Relaxed structures: ZnCdAl4Se8

In ZnCdAl4Se8, every Al atom was replaced by Ga or In. Each began in the structure of ZnCdAl4Se8, and the atoms and the lattice relaxed within its symmetry.

ZnCdGa4Se8 (C2), relaxed in r2SCAN (VASP):
{"group": "C2", "cell": {"a": 8.023, "b": 10.912, "c": 8.039, "beta": 90.04}, "sites": [["Cd", "2b", 0, 0.5019, 0.5], ["Ga", "2a", 0, 0.5031, 0], ["Ga", "2b", 0, 0.9969, 0.5], ["Ga", "4c", 0.2494, 0.75, 0.7548], ["Se", "4c", 0.0042, 0.129, 0.7457], ["Se", "4c", 0.0122, 0.6411, 0.2328], ["Se", "4c", 0.2356, 0.8588, 0.4926], ["Se", "4c", 0.2432, 0.3709, 0.992], ["Zn", "2a", 0, 0.9985, 0]]}

ZnCdGa4Se8 (C2), relaxed in PBEsol (VASP):
{"group": "C2", "cell": {"a": 7.925, "b": 10.857, "c": 7.938, "beta": 90.03}, "sites": [["Cd", "2b", 0, 0.5017, 0.5], ["Ga", "2a", 0, 0.503, 0], ["Ga", "2b", 0, 0.9969, 0.5], ["Ga", "4c", 0.2492, 0.75, 0.7544], ["Se", "4c", 0.01, 0.1313, 0.7466], ["Se", "4c", 0.0183, 0.6433, 0.234], ["Se", "4c", 0.2367, 0.8566, 0.4864], ["Se", "4c", 0.2443, 0.3687, 0.9863], ["Zn", "2a", 0, 0.9988, 0]]}

ZnCdIn4Se8 (C2), relaxed in r2SCAN (VASP):
{"group": "C2", "cell": {"a": 8.246, "b": 11.684, "c": 8.255, "beta": 90.02}, "sites": [["Cd", "2b", 0, 0.5011, 0.5], ["In", "2a", 0, 0.5022, 0], ["In", "2b", 0, 0.9977, 0.5], ["In", "4c", 0.2483, 0.7499, 0.7552], ["Se", "4c", 0.0142, 0.1274, 0.7594], ["Se", "4c", 0.025, 0.6389, 0.246], ["Se", "4c", 0.2422, 0.8731, 0.0191], ["Se", "4c", 0.2481, 0.8606, 0.4809], ["Zn", "2a", 0, 0.9993, 0]]}

ZnCdIn4Se8 (C2), relaxed in PBEsol (VASP):
{"group": "C2", "cell": {"a": 8.134, "b": 11.557, "c": 8.146, "beta": 90.02}, "sites": [["Cd", "2b", 0, 0.4987, 0.5], ["In", "2a", 0, 0.4978, 0], ["In", "2b", 0, 0.0025, 0.5], ["In", "4c", 0.248, 0.2501, 0.2455], ["Se", "4c", 0.021, 0.87, 0.24], ["Se", "4c", 0.0322, 0.3586, 0.7529], ["Se", "4c", 0.2412, 0.1296, 0.9745], ["Se", "4c", 0.2493, 0.142, 0.5264], ["Zn", "2a", 0, 0.0005, 0]]}

ZnCdGa4Se8 (C2), held on the lattice of ZnCdAl4Se8, relaxed in r2SCAN (VASP):
{"group": "C2", "cell": {"a": 8.032, "b": 10.868, "c": 8.044, "beta": 90.04}, "sites": [["Cd", "2b", 0, 0.5018, 0.5], ["Ga", "2a", 0, 0.503, 0], ["Ga", "2b", 0, 0.9969, 0.5], ["Ga", "4c", 0.2492, 0.75, 0.7546], ["Se", "4c", 0.0043, 0.1293, 0.7456], ["Se", "4c", 0.0122, 0.6412, 0.2328], ["Se", "4c", 0.2355, 0.8586, 0.4923], ["Se", "4c", 0.2433, 0.3707, 0.9921], ["Zn", "2a", 0, 0.9988, 0]]}

ZnCdGa4Se8 (C2), held on the lattice of ZnCdAl4Se8, relaxed in PBEsol (VASP):
{"group": "C2", "cell": {"a": 7.944, "b": 10.82, "c": 7.956, "beta": 90.02}, "sites": [["Cd", "2b", 0, 0.5017, 0.5], ["Ga", "2a", 0, 0.5029, 0], ["Ga", "2b", 0, 0.997, 0.5], ["Ga", "4c", 0.2492, 0.75, 0.7545], ["Se", "4c", 0.0097, 0.1314, 0.7466], ["Se", "4c", 0.0179, 0.6432, 0.234], ["Se", "4c", 0.2367, 0.8566, 0.4868], ["Se", "4c", 0.2443, 0.3686, 0.9865], ["Zn", "2a", 0, 0.9988, 0]]}
